Relaxed structures: CdHgSe2

Biaxial strain was applied to CdHgSe2 in the (001) plane. Positive strain is tensile. The atoms and the rest of the lattice relaxed, so that the only stress is the imposed one.

CdHgSe2 (P-4m2), -1% biaxial strain in the (001) plane, relaxed in PBE (ABINIT):
{"group": "P-4m2", "cell": {"a": 4.369, "c": 6.304}, "sites": [["Cd", "1c", 0.5, 0.5, 0.5], ["Hg", "1a", 0, 0, 0], ["Se", "2g", 0, 0.5, 0.2535]]}

CdHgSe2 (P-4m2), -0.5% biaxial strain in the (001) plane, relaxed in PBE (ABINIT):
{"group": "P-4m2", "cell": {"a": 4.391, "c": 6.26}, "sites": [["Cd", "1c", 0.5, 0.5, 0.5], ["Hg", "1a", 0, 0, 0], ["Se", "2g", 0, 0.5, 0.2535]]}

CdHgSe2 (P-4m2), +0.5% biaxial strain in the (001) plane, relaxed in PBE (ABINIT):
{"group": "P-4m2", "cell": {"a": 4.435, "c": 6.169}, "sites": [["Cd", "1c", 0.5, 0.5, 0.5], ["Hg", "1a", 0, 0, 0], ["Se", "2g", 0, 0.5, 0.2535]]}

CdHgSe2 (P-4m2), +1% biaxial strain in the (001) plane, relaxed in PBE (ABINIT):
{"group": "P-4m2", "cell": {"a": 4.457, "c": 6.124}, "sites": [["Cd", "1c", 0.5, 0.5, 0.5], ["Hg", "1a", 0, 0, 0], ["Se", "2g", 0, 0.5, 0.2535]]}

CdHgSe2 (P-4m2), +1% biaxial strain in the (001) plane, other dimensions held, relaxed in PBE (ABINIT):
{"group": "P-4m2", "cell": {"a": 4.457, "c": 6.216}, "sites": [["Cd", "1c", 0.5, 0.5, 0.5], ["Hg", "1a", 0, 0, 0], ["Se", "2g", 0, 0.5, 0.2535]]}
